Relaxed structures: LaTl2BiSe4

In LaTl2BiSe4, one Bi atom in 4 was replaced by As or Sb. All runs used one cell of 32 atoms, in which the atoms and the lattice relaxed.

LaTl2BiSe4 (P2/m), relaxed in PBEsol (VASP):
{"group": "P2/m", "cell": {"a": 7.429, "b": 4.294, "c": 7.898, "beta": 108.39}, "sites": [["Bi", "1g", 0.5, 0, 0.5], ["La", "1f", 0, 0.5, 0.5], ["Se", "2m", 0.2418, 0, 0.7182], ["Se", "2n", 0.2629, 0.5, 0.2811], ["Tl", "1a", 0, 0, 0], ["Tl", "1e", 0.5, 0.5, 0]]}

LaTl2BiSe4 (P2/m), relaxed in SCAN+rVV10 (VASP):
{"group": "P2/m", "cell": {"a": 7.476, "b": 4.326, "c": 7.981, "beta": 108.34}, "sites": [["Bi", "1g", 0.5, 0, 0.5], ["La", "1f", 0, 0.5, 0.5], ["Se", "2m", 0.242, 0, 0.717], ["Se", "2n", 0.2641, 0.5, 0.2829], ["Tl", "1a", 0, 0, 0], ["Tl", "1e", 0.5, 0.5, 0]]}

As substituting for Bi in LaTl2BiSe4 (P2/m), 1 in 4, relaxed in PBEsol (VASP):
32
Lattice="-4.9027 0 -7.4967 7.3916 8.5425 -0.0053 7.384 -8.5358 -0.0002" pbc="T T T"
Tl 2.481 -4.259 -7.49
Tl 2.478 4.391 -7.494
Tl 2.503 8.518 -7.499
Se 7.395 -4.267 -5.391
Se 3.688 -2.199 -5.432
Se 7.392 0 -5.396
Se 3.72 2.12 -5.408
Se 7.409 4.254 -5.393
Se 3.764 6.466 -5.382
Se 3.837 -6.586 -5.271
Se -0.242 0.005 -5.26
Bi 4.928 -4.243 -3.789
Bi 4.949 0.063 -3.77
As -2.296 0.174 -3.797
La 1.245 2.126 -3.758
Bi 4.935 4.399 -3.793
La 1.216 -2.16 -3.73
La 8.66 -2.129 -3.739
La 8.643 2.1 -3.714
Se 6.056 -6.581 -2.223
Se 6.107 6.496 -2.162
Se 2.488 -4.266 -2.101
Se 6.16 -2.192 -2.098
Se 2.492 -0.006 -2.121
Se 9.864 0.001 -2.081
Se 6.131 2.113 -2.123
Se 2.489 4.253 -2.11
Tl 7.444 0.027 -0.151
Tl 3.688 -2.139 -0.006
Tl 11.09 -2.106 -0.044
Tl 3.7 2.148 -0.026
Tl 11.074 2.114 -0.023

As substituting for Bi in LaTl2BiSe4 (P2/m), 1 in 4, relaxed in r2SCAN (VASP):
32
Lattice="-4.9481 0.0013 -7.6364 7.5048 8.7775 -0.036 7.4658 -8.7437 -0.0077" pbc="T T T"
Tl 2.582 8.681 -7.64
Se 3.778 6.462 -5.577
Se 7.486 -4.345 -5.466
Se 3.728 -2.277 -5.532
Se 7.526 0.034 -5.487
Se 3.794 2.097 -5.51
Se 7.53 4.386 -5.48
Se 3.923 -6.741 -5.35
Se -0.235 0.068 -5.33
As 5.233 -8.297 -3.924
Bi 5.017 -4.197 -3.881
Bi 5.01 0.148 -3.888
Bi 5.051 4.578 -3.891
La 1.228 -2.228 -3.776
La 8.804 -2.157 -3.838
La 1.307 2.21 -3.838
La 8.767 2.161 -3.78
Se 6.161 -6.69 -2.301
Se 6.19 2.129 -2.251
Se 2.544 -4.362 -2.181
Se 6.253 -2.294 -2.182
Se 2.541 0.011 -2.218
Se 2.553 4.388 -2.198
Se 6.271 6.473 -2.169
Se 9.82 0.028 -2.052
Tl 7.426 0.04 -0.173
Tl 11.242 -2.107 -0.086
Tl 11.211 2.18 -0.052
Tl 3.773 2.261 -0.084
Tl 7.483 -4.306 -0.031
Tl 3.72 -2.193 -0.013
Tl 7.488 4.412 -0.033

As substituting for Bi in LaTl2BiSe4 (P2/m), 1 in 4, relaxed in HSE06 (VASP):
32
Lattice="-4.9443 0.0014 -7.6701 7.4939 8.7588 -0.0329 7.4511 -8.7217 -0.0017" pbc="T T T"
Tl 2.58 8.651 -7.661
Se 3.773 6.441 -5.581
Se 7.459 -4.333 -5.471
Se 3.728 -2.269 -5.525
Se 7.505 0.036 -5.496
Se 3.791 2.097 -5.509
Se 7.508 4.381 -5.488
Se 3.929 -6.726 -5.34
Se -0.252 0.072 -5.329
As 5.214 -8.277 -3.917
Bi 5.01 -4.182 -3.888
La 8.782 -2.154 -3.851
Bi 4.997 0.153 -3.903
La 1.301 2.205 -3.854
Bi 5.043 4.568 -3.904
La 1.222 -2.226 -3.786
La 8.749 2.156 -3.794
Se 6.145 -6.671 -2.319
Se 6.176 2.123 -2.276
Se 2.536 -4.353 -2.198
Se 6.235 -2.278 -2.2
Se 2.54 0.013 -2.239
Se 2.547 4.378 -2.217
Se 6.256 6.451 -2.186
Se 9.814 0.031 -2.077
Tl 7.431 0.047 -0.207
Tl 11.219 -2.105 -0.086
Tl 3.766 2.249 -0.087
Tl 7.473 -4.265 -0.028
Tl 3.707 -2.189 -0.011
Tl 11.187 2.176 -0.045
Tl 7.475 4.405 -0.032

Sb substituting for Bi in LaTl2BiSe4 (P2/m), 1 in 4, relaxed in PBEsol (VASP):
{"group": "C2/m", "cell": {"a": 14.841, "b": 17.13, "c": 8.971, "beta": 123.4}, "sites": [["Bi", "2d", 0, 0.5, 0.5], ["Bi", "4h", 0, 0.249, 0.5], ["La", "8j", 0.25, 0.1249, 0.5006], ["Sb", "2c", 0, 0, 0.5], ["Se", "4i", 0.2332, 0, 0.7142], ["Se", "4i", 0.2382, 0.5, 0.7183], ["Se", "8j", 0.0089, 0.1223, 0.2849], ["Se", "8j", 0.0089, 0.3746, 0.2803], ["Se", "8j", 0.2385, 0.2502, 0.7187], ["Tl", "2a", 0, 0, 0], ["Tl", "2b", 0, 0.5, 0], ["Tl", "4g", 0, 0.2481, 0], ["Tl", "8j", 0.2497, 0.1248, 0.9993]]}

Sb substituting for Bi in LaTl2BiSe4 (P2/m), 1 in 4, relaxed in r2SCAN (VASP):
{"group": "C2/m", "cell": {"a": 15.015, "b": 17.343, "c": 9.143, "beta": 123.11}, "sites": [["Bi", "2d", 0, 0.5, 0.5], ["Bi", "4h", 0, 0.2489, 0.5], ["La", "8j", 0.2499, 0.1248, 0.5005], ["Sb", "2c", 0, 0, 0.5], ["Se", "4i", 0.2317, 0, 0.7106], ["Se", "4i", 0.2363, 0.5, 0.7143], ["Se", "8j", 0.0099, 0.1225, 0.2893], ["Se", "8j", 0.0102, 0.3747, 0.2851], ["Se", "8j", 0.2366, 0.2501, 0.7146], ["Tl", "2a", 0, 0, 0], ["Tl", "2b", 0, 0.5, 0], ["Tl", "4g", 0, 0.2486, 0], ["Tl", "8j", 0.2498, 0.1247, 0.9993]]}

Sb substituting for Bi in LaTl2BiSe4 (P2/m), 1 in 4, relaxed in SCAN+rVV10 (VASP):
{"group": "C2/m", "cell": {"a": 14.93, "b": 17.262, "c": 9.05, "beta": 123.23}, "sites": [["Bi", "2d", 0, 0.5, 0.5], ["Bi", "4h", 0, 0.2493, 0.5], ["La", "8j", 0.25, 0.3751, 0.4993], ["Sb", "2c", 0, 0, 0.5], ["Se", "4i", 0.2334, 0, 0.7139], ["Se", "4i", 0.2375, 0.5, 0.717], ["Se", "8j", 0.0092, 0.1227, 0.2859], ["Se", "8j", 0.0092, 0.3746, 0.2819], ["Se", "8j", 0.2378, 0.2502, 0.7174], ["Tl", "2a", 0, 0, 0], ["Tl", "2b", 0, 0.5, 0], ["Tl", "4g", 0, 0.2478, 0], ["Tl", "8j", 0.2497, 0.1247, 0.9993]]}

Sb substituting for Bi in LaTl2BiSe4 (P2/m), 1 in 4, relaxed in HSE06 (VASP):
{"group": "C2/m", "cell": {"a": 14.987, "b": 17.28, "c": 9.163, "beta": 123.03}, "sites": [["Bi", "2d", 0, 0.5, 0.5], ["Bi", "4h", 0, 0.2488, 0.5], ["La", "8j", 0.2498, 0.1248, 0.5005], ["Sb", "2c", 0, 0, 0.5], ["Se", "4i", 0.2305, 0, 0.709], ["Se", "4i", 0.2355, 0.5, 0.713], ["Se", "8j", 0.0101, 0.1223, 0.2917], ["Se", "8j", 0.0105, 0.3747, 0.2873], ["Se", "8j", 0.2358, 0.2501, 0.7133], ["Tl", "2a", 0, 0, 0], ["Tl", "2b", 0, 0.5, 0], ["Tl", "4g", 0, 0.2487, 0], ["Tl", "8j", 0.2498, 0.1247, 0.9992]]}
